Ba2Ca3Ge (R-3m)

This crystal was built from Ba2Mg3Al (R-3m) by replacing Al by Ge, then replacing Mg by Ca.

Method
PBEsol: plane-wave DFT (our DFT code), gave the structure
HSE06: hybrid DFT (our DFT code), relaxed for itself
PET-MAD-S 1.6: machine-learned potential, relaxed for itself

Computing times, on virtual CPUs of a shared AMD EPYC server
Method | k-points | One run
PBEsol (our DFT code) | 8×8×8 | 56 s on 1 CPU
r2SCAN (our DFT code) | 8×8×8 | 55 s on 1 CPU
SCAN+rVV10 (VASP) | 8×8×8 | not given
HSE06 (our DFT code) | 7×7×7 | 84 s on 8 CPUs
PET-MAD-S 1.6 | n/a | under 1 s on 1 CPU
One run is the wall time to compute the 6-atom cell from scratch, at fixed geometry with those k-points, plus any analysis of its bands, orbitals and charges, which differs between methods.

A machine-learned potential finds that this structure, once disturbed, distorts and gains at least 75 meV per atom. HSE06 tends to make a metal's bands too wide and its moments too large, so a GGA is often nearer to measurement. The density of states is a broadened average over interpolated bands, and can be 20% or more from the value at the Fermi level itself. A review of the runs doubts the density of states, as the average over energy may be far from the value at the Fermi level itself, and can even change the other way.

Properties
Formation energy (eV/atom): PBEsol gives −0.129, HSE06 gives −0.088, PET-MAD-S 1.6 gives −0.127
Volume per atom (Å³): PBEsol gives 37.87, HSE06 gives 41.32, PET-MAD-S 1.6 gives 39.64
Bulk modulus (GPa): PBEsol gives 19, HSE06 gives 17, PET-MAD-S 1.6 gives 16
Density of states at E_F (states/eV per atom): PBEsol gives 1.02, HSE06 gives 0.60
Shear modulus (GPa): PBEsol gives 7, HSE06 gives 6, PET-MAD-S 1.6 gives 6
Debye temperature from elasticity (K): PBEsol gives 139, HSE06 gives 138, PET-MAD-S 1.6 gives 135

It has no band gap in PBEsol. It has none in HSE06 either.

Stability
At 0 K, PBEsol finds no imaginary vibration at the zone centre, though r2SCAN in our DFT code finds almost no stiffness against one strain.

Structure
data_Ba2Ca3Ge
_symmetry_space_group_name_H-M 'R-3m'
_symmetry_Int_Tables_number 166
_cell_length_a 7.053
_cell_length_b 7.053
_cell_length_c 15.823
_cell_angle_alpha 90
_cell_angle_beta 90
_cell_angle_gamma 120
loop_
_atom_site_label
_atom_site_fract_x
_atom_site_fract_y
_atom_site_fract_z
Ca1 0 0.5 0.5
Ge1 0 0 0
Ba1 0 0 0.3733